Relaxed structures from a DFT study of B on O's site in Dy2O3 (Ia-3)

They can include metastable forms and reference structures, such as a clean host or a free molecule. Learned potentials proposed many of the starting structures, and made any amorphous part.

A periodic cell (BDy64O95, charge +3), relaxed in r2SCAN:
160
Lattice="-10.5989 -10.5989 0 -10.5989 0 -10.5989 0 -10.5989 -10.5989" pbc="T T T"
O -12.117 -11.978 -20.132
O -14.867 -14.412 -19.836
O -17.273 -16.938 -19.71
Dy -13.602 -15.894 -18.555
Dy -12.949 -10.597 -18.571
Dy -15.934 -13.249 -18.237
Dy -10.612 -7.935 -18.205
O -17.274 -14.85 -17.398
O -14.555 -11.657 -17.402
O -16.897 -19.689 -17.303
O -14.881 -17.373 -17.28
O -9.182 -9.514 -17.267
O -11.686 -12.143 -17.225
O -19.699 -17.256 -16.955
O -14.399 -14.513 -16.952
O -12.064 -9.28 -16.944
Dy -18.367 -18.786 -16.057
Dy -10.548 -10.704 -16.078
Dy -13.279 -18.21 -15.905
Dy -15.9 -15.869 -15.892
Dy -10.624 -15.899 -15.916
Dy -18.568 -13.578 -15.905
Dy -13.335 -12.955 -15.942
O -14.47 -19.823 -14.853
O -17.385 -17.229 -14.867
O -9.114 -11.969 -14.856
O -14.455 -9.242 -14.873
O -12.089 -14.43 -14.823
O -11.676 -17.369 -14.538
O -16.956 -14.381 -14.526
O -14.86 -12.12 -14.529
O -6.859 -9.482 -14.454
O -11.566 -6.816 -14.544
O -14.545 -16.94 -14.397
O -9.228 -14.872 -14.399
O -19.842 -14.85 -14.413
O -11.868 -11.393 -14.158
Dy -15.921 -18.529 -13.583
B -11.255 -10.264 -13.596
Dy -10.54 -13.346 -13.548
Dy -18.209 -15.862 -13.255
Dy -3.009 -10.596 -13.252
Dy -12.918 -5.293 -13.27
Dy -12.925 -15.896 -13.242
Dy -8.261 -10.684 -13.2
Dy -13.882 -10.631 -13.234
Dy -10.621 -18.544 -12.918
Dy -15.948 -13.281 -12.875
Dy -5.292 -13.273 -12.921
Dy -10.58 -7.795 -12.868
O -11.857 -9.78 -12.431
O -11.995 -20.149 -12.096
O -9.242 -16.942 -12.095
O -14.539 -14.851 -12.087
O -6.68 -11.666 -12.11
O -17.293 -11.633 -12.086
O -9.22 -6.296 -12.092
O -11.641 -14.413 -11.963
O -20.181 -12.099 -11.96
O -9.548 -12.114 -11.953
O -14.847 -9.102 -11.966
O -4.287 -9.102 -11.977
O -6.361 -6.773 -11.98
O -11.662 -3.835 -11.973
O -12.12 -17.267 -11.652
O -6.796 -14.539 -11.652
O -3.815 -11.978 -11.655
O -9.113 -9.202 -11.737
O -12.072 -6.765 -11.678
O -17.418 -14.514 -11.632
O -14.478 -11.986 -11.606
Dy -7.973 -18.211 -10.607
Dy -10.62 -15.922 -10.588
Dy -5.319 -15.894 -10.615
Dy -13.26 -13.596 -10.594
Dy -7.935 -12.951 -10.581
Dy -18.583 -12.901 -10.598
Dy -15.96 -10.609 -10.558
Dy -5.301 -10.602 -10.6
Dy -0.029 -10.59 -10.603
Dy -13.32 -8.262 -10.556
Dy -2.669 -8.285 -10.607
Dy -7.937 -7.598 -10.601
Dy -10.6 -5.276 -10.575
Dy -5.307 -5.3 -10.587
Dy -13.263 -2.992 -10.607
Dy -10.528 -10.634 -10.526
O -9.118 -14.531 -9.559
O -12.083 -11.954 -9.59
O -6.818 -9.232 -9.576
O -14.386 -6.678 -9.574
O -3.823 -6.673 -9.553
O -17.422 -9.226 -9.534
O -9.131 -3.922 -9.547
O -11.657 -9.097 -9.323
O -9.56 -17.403 -9.219
O -14.862 -14.4 -9.224
O -16.978 -12.09 -9.212
O -6.363 -12.099 -9.24
O -1.066 -9.099 -9.216
O -9.564 -6.8 -9.242
O -11.989 -14.851 -9.098
O -9.233 -11.65 -9.11
O -3.949 -9.56 -9.107
O -14.542 -9.539 -9.115
O -6.687 -6.349 -9.105
O -11.985 -4.264 -9.109
O -9.26 -1.026 -9.058
Dy -10.621 -13.264 -8.29
Dy -15.901 -7.927 -8.315
Dy -5.311 -7.947 -8.292
Dy -10.619 -2.67 -8.298
Dy -8.292 -15.883 -7.967
Dy -18.212 -10.621 -7.955
Dy -12.931 -10.607 -7.959
Dy -7.624 -10.586 -7.955
Dy -8.301 -5.306 -7.947
Dy -3.001 -5.311 -7.948
Dy -10.621 -7.943 -7.625
Dy -5.308 -2.667 -7.609
O -14.555 -11.632 -6.799
O -9.257 -9.548 -6.821
O -1.379 -6.372 -6.797
O -11.996 -6.338 -6.8
O -6.68 -4.266 -6.796
O -9.561 -14.393 -6.685
O -11.676 -12.096 -6.692
O -6.375 -9.103 -6.683
O -4.242 -6.827 -6.666
O -9.565 -3.795 -6.669
O -6.822 -11.968 -6.368
O -12.128 -9.223 -6.384
O -9.142 -6.668 -6.352
O -3.816 -3.932 -6.351
O -6.818 -1.373 -6.342
Dy -10.605 -15.868 -5.326
Dy -13.263 -12.909 -5.306
Dy -10.623 -10.599 -5.31
Dy -5.357 -10.59 -5.345
Dy -7.985 -8.288 -5.307
Dy -2.636 -7.647 -5.3
Dy -5.293 -5.315 -5.312
Dy -7.937 -3.016 -5.309
Dy -5.309 -0.031 -5.298
O -9.131 -11.969 -4.259
O -6.801 -6.681 -4.266
O -1.519 -3.939 -4.26
O -9.582 -9.1 -3.94
O -6.345 -3.824 -3.932
O -4.283 -1.494 -3.937
O -11.996 -11.646 -3.815
O -6.69 -9.562 -3.811
O -3.903 -6.371 -3.821
Dy -10.618 -13.245 -2.992
Dy -5.334 -7.929 -3.02
Dy -8.319 -10.595 -2.654
Dy -7.609 -5.322 -2.652
O -3.927 -4.276 -1.511
O -6.349 -6.809 -1.377
O -9.13 -9.226 -1.047

A periodic cell (BDy64O95, charge -2, atomic moments summing to 0.8 μB), relaxed in r2SCAN:
160
Lattice="-10.5989 -10.5989 0 -10.5989 0 -10.5989 0 -10.5989 -10.5989" pbc="T T T"
O -12.073 -11.96 -20.183
O -14.866 -14.39 -19.814
O -17.276 -16.947 -19.708
Dy -12.923 -10.605 -18.568
Dy -13.597 -15.888 -18.544
Dy -15.906 -13.232 -18.204
Dy -10.574 -7.963 -18.201
O -9.202 -9.567 -17.51
O -17.258 -14.839 -17.394
O -14.549 -11.63 -17.393
O -16.842 -19.789 -17.325
O -14.849 -17.395 -17.268
O -11.702 -12.136 -17.311
O -19.624 -17.234 -17.069
O -14.398 -14.516 -16.957
O -12.152 -9.245 -17.035
Dy -7.853 -8.209 -15.986
Dy -13.24 -18.202 -15.898
Dy -15.874 -15.879 -15.891
Dy -10.595 -15.889 -15.896
Dy -18.551 -13.602 -15.892
Dy -13.247 -12.904 -15.903
Dy -15.896 -10.599 -15.883
Dy -10.583 -10.581 -15.929
Dy -10.502 -5.466 -15.78
O -14.358 -19.834 -14.857
O -17.292 -17.256 -14.87
O -12.096 -14.539 -14.863
O -9.103 -12.003 -14.853
O -14.415 -9.231 -14.831
B -9.676 -8.809 -14.644
O -11.623 -17.399 -14.529
O -16.937 -14.41 -14.52
O -14.867 -12.095 -14.524
O -14.487 -16.938 -14.408
O -9.227 -14.867 -14.399
O -19.793 -14.844 -14.376
O -11.996 -11.699 -14.416
O -6.572 -9.58 -14.4
O -11.808 -6.662 -14.395
Dy -15.875 -18.558 -13.599
Dy -10.591 -13.224 -13.597
Dy -18.218 -15.972 -13.26
Dy -12.889 -15.895 -13.25
Dy -13.546 -10.588 -13.254
Dy -8.324 -10.499 -13.316
Dy -2.977 -10.604 -13.247
Dy -12.956 -5.232 -13.225
Dy -10.591 -18.551 -12.907
Dy -15.893 -13.264 -12.907
Dy -5.325 -13.217 -12.902
Dy -10.67 -7.859 -12.803
O -11.954 -20.158 -12.101
O -9.223 -16.946 -12.105
O -14.515 -14.867 -12.089
O -17.26 -11.657 -12.099
O -6.678 -11.621 -12.092
O -11.644 -14.397 -11.969
O -20.13 -12.098 -11.972
O -9.581 -12.067 -11.973
O -12.034 -9.549 -11.995
O -14.872 -9.101 -11.958
O -4.23 -9.099 -11.973
O -6.334 -6.826 -11.96
O -9.227 -6.25 -11.982
O -11.657 -3.755 -11.947
O -12.089 -17.273 -11.65
O -17.382 -14.556 -11.645
O -6.827 -14.511 -11.64
O -14.382 -11.981 -11.648
O -3.813 -11.947 -11.631
O -9.132 -9.195 -11.583
O -12.188 -6.58 -11.552
Dy -7.949 -18.207 -10.596
Dy -10.591 -15.893 -10.606
Dy -5.317 -15.877 -10.59
Dy -13.24 -13.599 -10.585
Dy -18.535 -12.931 -10.604
Dy -7.97 -12.863 -10.623
Dy -21.175 -10.598 -10.594
Dy -15.881 -10.614 -10.606
Dy -10.608 -10.584 -10.602
Dy -5.321 -10.573 -10.615
Dy -13.268 -8.284 -10.571
Dy -2.635 -8.294 -10.599
Dy -7.968 -7.589 -10.583
Dy -10.621 -5.267 -10.56
Dy -5.288 -5.314 -10.594
Dy -13.264 -2.964 -10.584
O -9.12 -14.496 -9.58
O -17.383 -9.236 -9.577
O -12.099 -11.984 -9.528
O -6.796 -9.211 -9.534
O -14.432 -6.653 -9.535
O -3.78 -6.679 -9.532
O -9.094 -3.925 -9.531
O -9.563 -17.387 -9.26
O -1.032 -9.1 -9.252
O -14.831 -14.431 -9.213
O -16.916 -12.131 -9.24
O -6.349 -12.078 -9.229
O -11.652 -9.092 -9.194
O -9.565 -6.781 -9.19
O -11.958 -14.871 -9.091
O -9.23 -11.638 -9.084
O -14.522 -9.563 -9.096
O -3.936 -9.548 -9.116
O -6.658 -6.339 -9.084
O -11.988 -4.216 -9.069
O -9.203 -1.065 -9.123
Dy -10.59 -13.261 -8.268
Dy -15.895 -7.952 -8.299
Dy -5.283 -7.947 -8.272
Dy -10.596 -2.634 -8.284
Dy -8.282 -15.862 -7.977
Dy -18.173 -10.619 -7.955
Dy -12.898 -10.606 -7.938
Dy -7.607 -10.591 -7.946
Dy -8.286 -5.298 -7.936
Dy -2.951 -5.33 -7.906
Dy -10.598 -7.948 -7.593
Dy -5.279 -2.675 -7.601
O -14.496 -11.683 -6.801
O -9.222 -9.55 -6.788
O -11.969 -6.34 -6.798
O -6.659 -4.272 -6.789
O -11.624 -12.087 -6.66
O -6.343 -9.096 -6.66
O -1.333 -6.363 -6.723
O -9.546 -3.8 -6.666
O -9.549 -14.414 -6.647
O -4.22 -6.82 -6.642
O -6.807 -11.964 -6.339
O -12.086 -9.229 -6.331
O -9.098 -6.67 -6.329
O -3.787 -3.95 -6.329
O -6.77 -1.404 -6.343
Dy -13.212 -12.932 -5.292
Dy -10.591 -10.601 -5.291
Dy -7.948 -8.293 -5.292
Dy -5.287 -5.323 -5.289
Dy -7.943 -2.991 -5.289
Dy -5.276 -0.021 -5.297
Dy -2.58 -7.646 -5.231
O -9.093 -11.969 -4.255
O -6.808 -6.677 -4.251
O -1.451 -3.913 -4.243
O -9.549 -9.107 -3.922
O -6.339 -3.806 -3.921
O -4.215 -1.524 -3.918
O -11.951 -11.639 -3.797
O -6.678 -9.554 -3.798
O -3.978 -6.331 -3.766
Dy -10.585 -13.26 -2.993
Dy -5.302 -7.95 -2.978
Dy -8.284 -10.61 -2.647
Dy -7.605 -5.295 -2.65
O -3.979 -4.198 -1.462
O -6.346 -6.781 -1.366
O -9.088 -9.226 -1.055

A periodic cell (BDy64O95, atomic moments summing to 0.6 μB), relaxed in r2SCAN:
160
Lattice="-10.5989 -10.5989 0 -10.5989 0 -10.5989 0 -10.5989 -10.5989" pbc="T T T"
O -12.054 -12.004 -20.213
O -14.842 -14.409 -19.85
O -17.241 -16.942 -19.752
Dy -12.965 -10.654 -18.649
Dy -13.587 -15.899 -18.541
Dy -15.892 -13.255 -18.227
Dy -10.603 -7.954 -18.16
O -17.245 -14.84 -17.41
O -14.548 -11.665 -17.413
O -9.239 -9.591 -17.361
O -16.964 -19.685 -17.26
O -14.851 -17.396 -17.266
O -11.67 -12.082 -17.279
O -12.305 -9.295 -17.152
O -19.516 -17.197 -17.131
O -14.397 -14.53 -16.951
Dy -21.072 -15.968 -15.953
Dy -13.253 -18.206 -15.891
Dy -15.897 -15.896 -15.901
Dy -10.599 -15.885 -15.889
Dy -18.526 -13.598 -15.907
Dy -13.261 -12.903 -15.908
Dy -15.884 -10.603 -15.903
Dy -5.327 -10.589 -15.894
Dy -10.745 -10.496 -15.941
Dy -8.009 -8.197 -15.932
B -10.606 -7.964 -15.087
O -14.429 -19.828 -14.856
O -17.386 -17.258 -14.859
O -12.097 -14.516 -14.86
O -9.136 -11.855 -14.85
O -14.388 -9.238 -14.848
O -11.641 -17.387 -14.532
O -16.935 -14.407 -14.52
O -14.859 -12.094 -14.521
O -14.528 -16.945 -14.399
O -19.798 -14.877 -14.414
O -9.225 -14.808 -14.395
O -12.004 -11.642 -14.41
O -6.76 -9.527 -14.412
O -11.495 -6.956 -14.438
Dy -15.917 -18.547 -13.603
Dy -10.617 -13.216 -13.6
Dy -12.909 -15.889 -13.255
Dy -2.992 -10.606 -13.258
Dy -18.207 -15.912 -13.238
Dy -13.585 -10.596 -13.233
Dy -8.249 -10.65 -13.2
Dy -12.878 -5.319 -13.239
Dy -10.595 -18.55 -12.923
Dy -5.279 -13.268 -12.913
Dy -15.898 -13.249 -12.902
Dy -10.592 -7.953 -12.597
O -11.97 -20.153 -12.124
O -9.225 -16.942 -12.121
O -14.527 -14.854 -12.09
O -6.671 -11.665 -12.118
O -17.266 -11.644 -12.087
O -11.653 -14.386 -11.983
O -20.137 -12.112 -11.984
O -9.549 -12.105 -11.954
O -11.99 -9.597 -11.99
O -14.856 -9.097 -11.954
O -4.262 -9.115 -11.994
O -6.333 -6.803 -11.958
O -9.199 -6.305 -11.989
O -11.621 -3.822 -11.969
O -12.1 -17.269 -11.668
O -17.391 -14.53 -11.635
O -6.772 -14.536 -11.64
O -14.405 -11.971 -11.632
O -3.803 -11.98 -11.643
O -9.072 -9.253 -11.628
O -12.123 -6.652 -11.57
Dy -7.954 -18.212 -10.616
Dy -15.886 -15.894 -10.593
Dy -10.608 -15.912 -10.612
Dy -13.252 -13.594 -10.596
Dy -18.543 -12.906 -10.593
Dy -7.946 -12.927 -10.596
Dy -15.908 -10.603 -10.588
Dy -5.302 -10.594 -10.615
Dy -2.64 -8.289 -10.619
Dy -7.911 -7.59 -10.552
Dy -15.867 -5.326 -10.626
Dy -13.229 -3.003 -10.613
Dy -10.605 -10.648 -10.541
Dy -13.274 -8.316 -10.543
Dy -10.584 -5.265 -10.536
O -9.135 -14.508 -9.604
O -3.793 -6.674 -9.554
O -12.101 -11.983 -9.526
O -17.403 -9.225 -9.549
O -6.79 -9.234 -9.547
O -14.402 -6.679 -9.532
O -9.088 -3.917 -9.516
O -9.558 -17.399 -9.262
O -1.036 -9.105 -9.269
O -14.855 -14.401 -9.217
O -16.943 -12.094 -9.214
O -6.344 -12.099 -9.243
O -3.95 -9.558 -9.155
O -11.634 -9.116 -9.19
O -9.545 -6.798 -9.191
O -11.976 -14.863 -9.111
O -9.218 -11.671 -9.076
O -14.536 -9.561 -9.071
O -6.658 -6.344 -9.079
O -11.966 -4.234 -9.073
O -9.221 -1.033 -9.108
Dy -10.607 -13.275 -8.277
Dy -5.276 -7.956 -8.285
Dy -15.918 -7.946 -8.277
Dy -10.587 -2.623 -8.273
Dy -8.229 -15.857 -8.044
Dy -18.215 -10.591 -7.934
Dy -12.913 -10.609 -7.913
Dy -7.599 -10.606 -7.941
Dy -8.278 -5.292 -7.912
Dy -2.985 -5.303 -7.942
Dy -10.593 -7.953 -7.58
Dy -5.299 -2.648 -7.592
O -14.529 -11.648 -6.765
O -9.219 -9.562 -6.788
O -11.969 -6.343 -6.787
O -1.356 -6.309 -6.788
O -6.671 -4.245 -6.763
O -9.528 -14.407 -6.682
O -11.648 -12.111 -6.658
O -6.335 -9.105 -6.672
O -4.235 -6.81 -6.668
O -9.545 -3.788 -6.652
O -6.788 -11.973 -6.349
O -12.092 -9.236 -6.317
O -9.098 -6.667 -6.317
O -3.803 -3.933 -6.341
O -6.796 -1.366 -6.34
Dy -13.237 -12.939 -5.285
Dy -10.591 -10.617 -5.292
Dy -7.937 -8.297 -5.294
Dy -2.603 -7.678 -5.346
Dy -5.275 -5.307 -5.292
Dy -7.96 -2.952 -5.284
O -9.093 -11.987 -4.262
O -6.773 -6.672 -4.257
O -1.454 -4.002 -4.269
O -9.548 -9.114 -3.935
O -6.342 -3.798 -3.927
O -4.257 -1.501 -3.926
O -11.966 -11.68 -3.796
O -6.66 -9.558 -3.806
O -3.862 -6.371 -3.814
Dy -10.578 -13.282 -3.004
Dy -5.277 -7.954 -3.001
Dy -8.281 -10.611 -2.656
Dy -7.603 -5.296 -2.657
O -3.889 -4.272 -1.537
O -6.338 -6.795 -1.396
O -9.092 -9.23 -1.071
Dy -10.587 -10.592 -0.017

A periodic cell (BDy64O95, charge +2, atomic moments summing to 0.6 μB), relaxed in r2SCAN:
160
Lattice="-10.5989 -10.5989 0 -10.5989 0 -10.5989 0 -10.5989 -10.5989" pbc="T T T"
O -12.111 -11.972 -20.125
O -14.862 -14.409 -19.835
O -17.262 -16.936 -19.714
Dy -13.591 -15.891 -18.558
Dy -12.931 -10.586 -18.558
Dy -15.918 -13.24 -18.236
Dy -10.597 -7.928 -18.211
O -17.259 -14.842 -17.403
O -14.544 -11.645 -17.397
O -16.9 -19.709 -17.294
O -14.86 -17.37 -17.283
O -9.191 -9.511 -17.321
O -11.661 -12.103 -17.199
O -19.679 -17.247 -16.979
O -14.379 -14.5 -16.955
O -12.073 -9.249 -16.941
Dy -10.54 -10.619 -16.021
Dy -7.816 -8.174 -15.986
Dy -13.258 -18.201 -15.907
Dy -15.882 -15.869 -15.894
Dy -10.612 -15.89 -15.913
Dy -18.56 -13.584 -15.905
Dy -13.315 -12.936 -15.932
O -14.411 -19.822 -14.854
O -17.339 -17.235 -14.875
O -9.116 -11.949 -14.862
O -14.464 -9.236 -14.871
O -12.081 -14.431 -14.825
O -11.654 -17.365 -14.536
O -16.954 -14.391 -14.528
O -14.874 -12.123 -14.532
O -11.636 -6.8 -14.544
O -14.517 -16.932 -14.407
O -19.831 -14.853 -14.412
O -9.221 -14.86 -14.396
O -6.722 -9.525 -14.438
O -11.919 -11.435 -14.113
Dy -15.892 -18.539 -13.59
Dy -10.531 -13.327 -13.547
B -11.286 -10.313 -13.538
Dy -18.211 -15.901 -13.265
Dy -2.99 -10.599 -13.253
Dy -12.914 -5.303 -13.266
Dy -12.912 -15.89 -13.244
Dy -13.91 -10.631 -13.225
Dy -8.273 -10.612 -13.237
Dy -10.611 -18.542 -12.915
Dy -15.955 -13.292 -12.876
Dy -5.294 -13.254 -12.923
Dy -10.526 -7.837 -12.949
O -11.904 -9.799 -12.387
O -11.979 -20.149 -12.093
O -9.235 -16.938 -12.098
O -14.534 -14.854 -12.091
O -17.292 -11.637 -12.086
O -6.686 -11.641 -12.117
O -9.218 -6.296 -12.072
O -11.635 -14.405 -11.964
O -20.177 -12.097 -11.962
O -9.541 -12.101 -11.958
O -14.865 -9.094 -11.959
O -4.261 -9.102 -11.975
O -6.347 -6.789 -11.98
O -11.658 -3.83 -11.974
O -12.11 -17.265 -11.651
O -6.791 -14.528 -11.65
O -3.811 -11.973 -11.651
O -9.127 -9.201 -11.694
O -12.059 -6.763 -11.693
O -17.42 -14.528 -11.637
O -14.49 -11.993 -11.598
Dy -7.963 -18.206 -10.605
Dy -10.609 -15.912 -10.591
Dy -13.258 -13.594 -10.594
Dy -18.582 -12.908 -10.592
Dy -7.931 -12.929 -10.598
Dy -5.3 -10.591 -10.61
Dy -0.016 -10.59 -10.596
Dy -13.302 -8.257 -10.573
Dy -2.658 -8.286 -10.605
Dy -7.944 -7.594 -10.602
Dy -10.607 -5.296 -10.585
Dy -5.305 -5.304 -10.593
Dy -13.256 -2.99 -10.606
Dy -15.962 -10.608 -10.546
Dy -10.525 -10.627 -10.528
O -9.111 -14.521 -9.566
O -12.083 -11.958 -9.584
O -6.81 -9.226 -9.573
O -14.378 -6.676 -9.577
O -3.815 -6.673 -9.554
O -17.421 -9.222 -9.533
O -9.133 -3.922 -9.543
O -11.656 -9.095 -9.314
O -9.554 -17.393 -9.23
O -14.858 -14.403 -9.226
O -16.976 -12.094 -9.212
O -6.352 -12.092 -9.242
O -1.056 -9.095 -9.217
O -9.559 -6.796 -9.231
O -11.984 -14.851 -9.101
O -9.227 -11.647 -9.106
O -3.94 -9.555 -9.104
O -14.538 -9.539 -9.113
O -6.682 -6.343 -9.105
O -11.981 -4.253 -9.105
O -9.251 -1.034 -9.07
Dy -10.611 -13.265 -8.289
Dy -15.903 -7.935 -8.296
Dy -5.309 -7.943 -8.295
Dy -10.614 -2.657 -8.284
Dy -8.278 -15.879 -7.97
Dy -12.923 -10.605 -7.96
Dy -7.616 -10.585 -7.96
Dy -18.211 -10.607 -7.937
Dy -8.299 -5.3 -7.948
Dy -2.997 -5.308 -7.947
Dy -10.613 -7.943 -7.624
Dy -5.303 -2.659 -7.608
O -14.533 -11.646 -6.809
O -9.246 -9.548 -6.818
O -1.373 -6.362 -6.798
O -11.979 -6.331 -6.802
O -6.679 -4.257 -6.794
O -9.554 -14.397 -6.682
O -11.66 -12.094 -6.69
O -6.368 -9.1 -6.682
O -4.251 -6.813 -6.671
O -9.559 -3.792 -6.666
O -6.816 -11.967 -6.37
O -12.112 -9.222 -6.382
O -9.132 -6.666 -6.348
O -3.812 -3.934 -6.348
O -6.802 -1.372 -6.337
Dy -10.588 -15.898 -5.311
Dy -13.252 -12.914 -5.307
Dy -10.614 -10.603 -5.311
Dy -5.355 -10.59 -5.344
Dy -7.981 -8.288 -5.306
Dy -2.649 -7.632 -5.299
Dy -5.298 -5.305 -5.311
Dy -7.937 -2.997 -5.308
Dy -5.296 -0.009 -5.298
O -9.117 -11.971 -4.26
O -6.807 -6.676 -4.263
O -1.503 -3.939 -4.261
O -9.577 -9.102 -3.938
O -6.345 -3.813 -3.933
O -4.257 -1.498 -3.935
O -11.978 -11.649 -3.814
O -6.689 -9.56 -3.81
O -3.927 -6.358 -3.813
Dy -10.609 -13.253 -2.995
Dy -5.338 -7.921 -3.017
Dy -8.313 -10.599 -2.652
Dy -7.604 -5.308 -2.651
O -3.927 -4.262 -1.509
O -6.349 -6.798 -1.378
O -9.119 -9.223 -1.047
Dy -5.307 -5.292 -0.018

A periodic cell (BDy64O95, charge +5), relaxed in r2SCAN:
160
Lattice="-10.5989 -10.5989 0 -10.5989 0 -10.5989 0 -10.5989 -10.5989" pbc="T T T"
O -12.112 -11.974 -20.137
O -14.856 -14.412 -19.834
O -17.272 -16.947 -19.733
Dy -13.589 -15.9 -18.563
Dy -12.958 -10.618 -18.599
Dy -10.722 -7.837 -18.282
Dy -15.918 -13.268 -18.213
O -16.847 -19.692 -17.384
O -17.278 -14.904 -17.38
O -14.532 -11.677 -17.394
O -14.888 -17.396 -17.273
O -11.701 -12.133 -17.251
O -19.723 -17.404 -17.027
O -12.012 -9.234 -16.987
O -14.416 -14.551 -16.939
O -8.873 -9.99 -16.724
Dy -18.257 -18.701 -16.146
Dy -10.87 -10.734 -15.954
Dy -13.255 -18.21 -15.923
Dy -15.873 -15.862 -15.9
Dy -18.556 -13.605 -15.898
Dy -13.336 -12.976 -15.874
Dy -10.585 -5.306 -15.89
B -8.038 -10.873 -15.835
O -8.942 -11.726 -14.996
O -7.237 -9.979 -14.908
O -14.376 -9.26 -14.876
O -14.552 -19.79 -14.819
O -17.333 -17.367 -14.771
O -12.103 -14.534 -14.828
O -11.533 -6.94 -14.556
O -11.672 -17.407 -14.533
O -16.96 -14.438 -14.512
O -14.86 -12.118 -14.513
O -14.51 -16.917 -14.375
O -19.833 -14.896 -14.409
O -9.229 -14.792 -14.396
O -11.947 -11.676 -14.356
Dy -15.766 -18.394 -13.483
Dy -10.652 -13.324 -13.537
Dy -18.222 -15.884 -13.212
Dy -12.901 -15.909 -13.226
Dy -13.615 -10.613 -13.233
Dy -2.999 -10.615 -13.237
Dy -12.919 -5.287 -13.246
Dy -8.21 -10.728 -13.011
Dy -10.606 -18.563 -12.926
Dy -15.911 -13.267 -12.895
Dy -5.269 -13.279 -12.928
Dy -10.696 -7.835 -12.761
O -11.998 -20.15 -12.107
O -9.234 -16.94 -12.122
O -14.536 -14.873 -12.077
O -17.278 -11.665 -12.062
O -6.615 -11.653 -12.064
O -11.963 -9.557 -12.108
O -9.237 -6.321 -12.053
O -11.643 -14.398 -11.971
O -20.165 -12.118 -11.954
O -9.506 -12.138 -12.001
O -14.854 -9.127 -11.977
O -4.271 -9.111 -11.955
O -11.655 -3.821 -11.97
O -6.353 -6.775 -11.936
O -9.101 -9.196 -11.806
O -6.769 -14.528 -11.661
O -3.794 -11.981 -11.662
O -12.099 -17.273 -11.638
O -17.424 -14.523 -11.622
O -14.412 -11.988 -11.635
O -12.092 -6.671 -11.63
Dy -7.956 -18.208 -10.648
Dy -10.599 -15.916 -10.612
Dy -13.252 -13.6 -10.602
Dy -18.569 -12.906 -10.604
Dy -15.885 -10.607 -10.627
Dy -10.623 -10.63 -10.578
Dy -13.26 -8.325 -10.589
Dy -2.657 -8.279 -10.602
Dy -7.947 -7.598 -10.571
Dy -10.596 -5.255 -10.56
Dy -5.319 -5.295 -10.577
Dy -13.25 -2.995 -10.597
Dy -7.921 -12.976 -10.539
Dy -5.263 -10.62 -10.542
O -9.099 -14.55 -9.553
O -12.081 -11.983 -9.578
O -17.393 -9.221 -9.598
O -6.819 -9.25 -9.581
O -14.367 -6.669 -9.584
O -3.823 -6.671 -9.558
O -9.12 -3.898 -9.524
O -9.566 -17.405 -9.25
O -14.859 -14.395 -9.219
O -6.346 -12.118 -9.219
O -11.627 -9.139 -9.238
O -1.067 -9.103 -9.23
O -9.567 -6.797 -9.218
O -11.976 -14.87 -9.114
O -16.981 -12.075 -9.128
O -9.236 -11.671 -9.13
O -14.51 -9.571 -9.126
O -3.936 -9.548 -9.09
O -6.693 -6.346 -9.082
O -11.97 -4.239 -9.085
O -9.258 -0.96 -9.061
Dy -15.846 -7.918 -8.379
Dy -10.608 -13.276 -8.284
Dy -5.321 -7.957 -8.28
Dy -10.603 -2.654 -8.291
Dy -18.176 -10.587 -8.088
Dy -8.282 -15.899 -7.994
Dy -12.901 -10.618 -7.963
Dy -2.995 -5.321 -7.967
Dy -7.63 -10.614 -7.943
Dy -8.318 -5.315 -7.944
Dy -5.247 -2.736 -7.656
Dy -10.606 -7.966 -7.602
O -14.584 -11.68 -6.833
O -9.251 -9.57 -6.797
O -11.994 -6.361 -6.785
O -1.383 -6.35 -6.818
O -6.689 -4.192 -6.789
O -9.554 -14.464 -6.676
O -11.673 -12.124 -6.682
O -6.361 -9.126 -6.678
O -4.245 -6.82 -6.672
O -9.582 -3.81 -6.657
O -6.807 -11.999 -6.351
O -3.807 -3.952 -6.367
O -12.146 -9.253 -6.335
O -9.119 -6.672 -6.335
O -7.131 -1.124 -6.049
Dy -15.759 -10.596 -5.365
Dy -13.231 -12.953 -5.304
Dy -10.604 -10.619 -5.292
Dy -5.325 -10.619 -5.308
Dy -7.961 -8.305 -5.298
Dy -2.671 -7.635 -5.295
Dy -10.634 -5.33 -5.303
Dy -5.281 -5.335 -5.297
Dy -7.958 -3.134 -5.292
O -6.786 -6.678 -4.267
O -1.495 -3.989 -4.274
O -9.118 -11.998 -4.246
O -4.272 -1.48 -3.969
O -9.563 -9.129 -3.931
O -6.332 -3.829 -3.937
O -11.997 -11.682 -3.803
O -6.669 -9.568 -3.8
O -3.887 -6.372 -3.827
Dy -10.601 -13.261 -2.984
Dy -5.305 -7.969 -3.002
Dy -8.292 -10.611 -2.653
Dy -7.594 -5.32 -2.644
O -3.913 -4.264 -1.525
O -6.338 -6.8 -1.395
O -9.121 -9.238 -1.051
Dy -10.63 -10.598 -0.037
Dy -5.289 -5.301 -0.021
